Relaxed structures: InAl3PAs3

In InAl3PAs3, one In atom in 4 was replaced by Mg, Cd or Sn. All runs used one cell of 32 atoms, in which the atoms and the lattice relaxed.

Mg substituting for In in InAl3PAs3 (Cm), 1 in 4, relaxed in PBEsol (VASP):
32
Lattice="8.0948 0 -0.0169 4.0355 8.0445 5.7258 4.0355 -8.0445 5.7258" pbc="T T T"
As 8.085 -2.072 1.479
As 4.034 -1.891 1.496
As 4.034 1.891 1.496
As 8.085 2.072 1.479
Al 10.093 -2.078 2.867
Al 6.081 -1.972 2.872
Al 6.081 1.972 2.872
Al 10.093 2.078 2.867
As 5.953 -4.036 4.228
P 10.208 -4.037 4.231
P 6.156 0 4.228
As 10.009 0 4.219
As 5.953 4.036 4.228
P 10.208 4.037 4.231
Al 12.083 -4.066 5.685
In 8.122 -4.036 5.696
In 4.08 0 5.707
Al 8.033 0 5.685
In 8.122 4.036 5.696
Al 12.083 4.066 5.685
As 12.131 -2.133 7.19
As 8.075 -1.911 7.214
As 8.075 1.911 7.214
As 12.131 2.133 7.19
Al 14.144 -2.031 8.609
Al 10.118 -1.941 8.601
Al 10.118 1.941 8.601
Al 14.144 2.031 8.609
P 10.193 0 9.945
As 14.084 0 9.98
Mg 8.152 0 11.413
Al 12.073 0 11.371

Cd substituting for In in InAl3PAs3 (Cm), 1 in 4, relaxed in PBEsol (VASP):
32
Lattice="8.0977 0 -0.0156 4.0379 8.0499 5.7284 4.0379 -8.0499 5.7284" pbc="T T T"
As 8.086 -2.094 1.493
As 4.037 -1.899 1.498
As 4.037 1.899 1.498
As 8.086 2.094 1.493
Al 10.104 -2.075 2.872
Al 6.076 -1.97 2.881
Al 6.076 1.97 2.881
Al 10.104 2.075 2.872
As 5.962 -4.038 4.232
P 10.21 -4.039 4.233
P 6.16 0 4.234
As 10.011 0 4.224
As 5.962 4.038 4.232
P 10.21 4.039 4.233
Al 12.089 -4.065 5.678
In 8.128 -4.035 5.704
In 4.081 0 5.708
Al 8.037 0 5.69
In 8.128 4.035 5.704
Al 12.089 4.065 5.678
As 12.137 -2.136 7.194
As 8.083 -1.91 7.218
As 8.083 1.91 7.218
As 12.137 2.136 7.194
Al 14.154 -2.042 8.606
Al 10.122 -1.948 8.605
Al 10.122 1.948 8.605
Al 14.154 2.042 8.606
P 10.212 0 9.944
As 14.061 0 9.965
Cd 8.15 0 11.409
Al 12.074 0 11.399

Sn substituting for In in InAl3PAs3 (Cm), 1 in 4, relaxed in PBEsol (VASP):
32
Lattice="8.1474 0 -0.0112 4.0657 8.0827 5.6992 4.0657 -8.0827 5.6992" pbc="T T T"
Al 4.018 0 0.026
As 4.071 -1.931 1.506
As 4.071 1.931 1.506
Al 10.185 -2.061 2.875
Al 6.113 -1.96 2.88
Al 6.113 1.96 2.88
Al 10.185 2.061 2.875
As 6.017 -4.039 4.212
P 10.265 -4.038 4.207
P 6.211 0 4.226
As 10.072 0 4.22
As 6.017 4.039 4.212
P 10.265 4.038 4.207
Al 4.019 -4.05 5.634
Al 4.019 4.05 5.634
In 8.186 -4.029 5.682
In 4.113 0 5.676
Al 8.092 0 5.672
In 8.186 4.029 5.682
As 12.209 -5.964 7.172
As 12.21 -2.145 7.156
As 8.139 -1.907 7.208
As 8.139 1.907 7.208
As 12.21 2.145 7.156
As 12.209 5.964 7.172
Al 14.234 -2.088 8.554
Al 10.2 -1.983 8.564
Al 10.2 1.983 8.564
Al 14.234 2.088 8.554
P 10.363 0 9.898
As 14.028 0 9.878
Sn 8.163 0 11.278
